Relaxed structures: Sr2MgWO6

One point defect at a time was put into Sr2MgWO6: O vacancy (6-fold site); Mg vacancy; W-on-Mg antisite. The perfect cell has 40 atoms. Its lattice was held, and the atoms relaxed.

Sr2MgWO6 (I4/m), relaxed in r2SCAN+D3(BJ)-ATM:
{"group": "I4/m", "cell": {"a": 5.555, "c": 7.953}, "sites": [["Mg", "2a", 0, 0, 0], ["O", "4e", 0, 0, 0.2587], ["O", "8h", 0.2056, 0.2767, 0.5], ["Sr", "4d", 0, 0.5, 0.25], ["W", "2b", 0, 0, 0.5]]}

A neutral Mg vacancy in Sr2MgWO6 (I4/m), 40-atom cell, spin-polarized, relaxed in r2SCAN:
{"group": "I4/m", "cell": {"a": 7.877, "c": 15.94}, "sites": [["Mg", "2b", 0, 0, 0.5], ["Mg", "4d", 0, 0.5, 0.25], ["O", "4e", 0, 0, 0.1372], ["O", "4e", 0, 0, 0.3749], ["O", "8g", 0, 0.5, 0.121], ["O", "8h", 0.0334, 0.7363, 0], ["O", "8h", 0.0348, 0.7411, 0.5], ["O", "16i", 0.0369, 0.2415, 0.2541], ["Sr", "16i", 0.239, 0.2422, 0.1228], ["W", "4c", 0, 0.5, 0], ["W", "4e", 0, 0, 0.2551]]}

A neutral Mg vacancy in Sr2MgWO6 (I4/m), 40-atom cell, spin-polarized, relaxed in PBE (doubtful):
{"group": "I4/m", "cell": {"a": 7.948, "c": 16.092}, "sites": [["Mg", "2b", 0, 0, 0.5], ["Mg", "4d", 0, 0.5, 0.25], ["O", "4e", 0, 0, 0.1384], ["O", "4e", 0, 0, 0.3754], ["O", "8g", 0, 0.5, 0.1211], ["O", "8h", 0.0404, 0.7344, 0], ["O", "8h", 0.042, 0.7402, 0.5], ["O", "16i", 0.0395, 0.2409, 0.2549], ["Sr", "16i", 0.2372, 0.2413, 0.1225], ["W", "4c", 0, 0.5, 0], ["W", "4e", 0, 0, 0.2559]]}

A neutral Mg vacancy in Sr2MgWO6 (I4/m), 40-atom cell, spin-polarized, relaxed in r2SCAN+D3(BJ)-ATM:
{"group": "I4/m", "cell": {"a": 7.856, "c": 15.905}, "sites": [["Mg", "2b", 0, 0, 0.5], ["Mg", "4d", 0, 0.5, 0.25], ["O", "4e", 0, 0, 0.1368], ["O", "4e", 0, 0, 0.3748], ["O", "8g", 0, 0.5, 0.1212], ["O", "8h", 0.032, 0.7371, 0], ["O", "8h", 0.0336, 0.7416, 0.5], ["O", "16i", 0.038, 0.2417, 0.2539], ["Sr", "16i", 0.2391, 0.2422, 0.1227], ["W", "4c", 0, 0.5, 0], ["W", "4e", 0, 0, 0.2549]]}

A neutral W-on-Mg antisite in Sr2MgWO6 (I4/m), 40-atom cell, spin-polarized, relaxed in r2SCAN:
{"group": "I4/m", "cell": {"a": 7.877, "c": 15.94}, "sites": [["Mg", "2b", 0, 0, 0.5], ["Mg", "4d", 0, 0.5, 0.25], ["O", "4e", 0, 0, 0.1256], ["O", "4e", 0, 0, 0.3691], ["O", "8g", 0, 0.5, 0.1213], ["O", "8h", 0.0274, 0.7463, 0], ["O", "8h", 0.0279, 0.7434, 0.5], ["O", "16i", 0.0329, 0.2417, 0.2483], ["Sr", "16i", 0.2431, 0.2437, 0.3735], ["W", "2a", 0, 0, 0], ["W", "4c", 0, 0.5, 0], ["W", "4e", 0, 0, 0.2476]]}

A neutral W-on-Mg antisite in Sr2MgWO6 (I4/m), 40-atom cell, spin-polarized, relaxed in PBE:
{"group": "I4/m", "cell": {"a": 7.948, "c": 16.092}, "sites": [["Mg", "2b", 0, 0, 0.5], ["Mg", "4d", 0, 0.5, 0.25], ["O", "4e", 0, 0, 0.1249], ["O", "4e", 0, 0, 0.3686], ["O", "8g", 0, 0.5, 0.1211], ["O", "8h", 0.026, 0.7473, 0], ["O", "8h", 0.0271, 0.7433, 0.5], ["O", "16i", 0.0379, 0.2409, 0.2479], ["Sr", "16i", 0.2425, 0.2431, 0.3737], ["W", "2a", 0, 0, 0], ["W", "4c", 0, 0.5, 0], ["W", "4e", 0, 0, 0.247]]}

A neutral W-on-Mg antisite in Sr2MgWO6 (I4/m), 40-atom cell, spin-polarized, relaxed in r2SCAN+D3(BJ)-ATM:
{"group": "I4/m", "cell": {"a": 7.856, "c": 15.905}, "sites": [["Mg", "2b", 0, 0, 0.5], ["Mg", "4d", 0, 0.5, 0.25], ["O", "4e", 0, 0, 0.1257], ["O", "4e", 0, 0, 0.3693], ["O", "8g", 0, 0.5, 0.1214], ["O", "8h", 0.0273, 0.7464, 0], ["O", "8h", 0.0278, 0.7437, 0.5], ["O", "16i", 0.033, 0.242, 0.2484], ["Sr", "16i", 0.2432, 0.2438, 0.3735], ["W", "2a", 0, 0, 0], ["W", "4c", 0, 0.5, 0], ["W", "4e", 0, 0, 0.2477]]}
